Computed properties of WVMo2Te8 (P3m1)

This crystal was built from WTiMo2Te8 (P3m1; itself made from MoTe2 by substitution) by replacing Ti by V.

Structure relaxed by rev-vdW-DF2 in the program VASP. Also run on that structure: r2SCAN (VASP).

Computing times, on virtual CPUs of a shared server
Method | k-points | One run
rev-vdW-DF2 (VASP) | 10×10×1 | 10 min on 16 CPUs
r2SCAN (VASP) | 10×10×1 | 17 min on 8 CPUs
One run is the wall time to compute the 12-atom cell from scratch, at fixed geometry with those k-points, plus any analysis of its bands, orbitals and charges, which differs between methods.

Spin-orbit coupling is left out of the properties listed below, though the crystal holds Te and W. The spins were started parallel, and another order may lie lower.

The crystal is trigonal (P3m1). Its primitive cell in extended XYZ format, in Å:
12
Lattice="3.5459 0 0 -1.773 -3.0709 0 0 0 -27.9057" pbc="T T T"
V 1.773 -1.024 -10.479
Mo 1.773 -1.024 -24.408
Mo 0 -2.047 -17.386
Te 1.773 -1.024 -19.198
Te 0 -2.047 -26.219
Te 0 -2.047 -22.597
Te 1.773 -1.024 -15.576
Te 1.773 -1.024 -5.357
Te 0 -2.047 -12.231
Te 0 -2.047 -8.725
Te 1.773 -1.024 -1.719
W 0 -2.047 -3.539

V has 6 Te at 2.69 to 2.70 Å.

Property | rev-vdW-DF2 | r2SCAN
Band gap (eV) | 0.00 | 0.13
Formation energy (eV/atom) | −0.215 | n/a
Spin moment per atom (μB) | 0.07 | 0.08
Volume per atom (Å³) | 25.32 | n/a

It has no band gap in rev-vdW-DF2.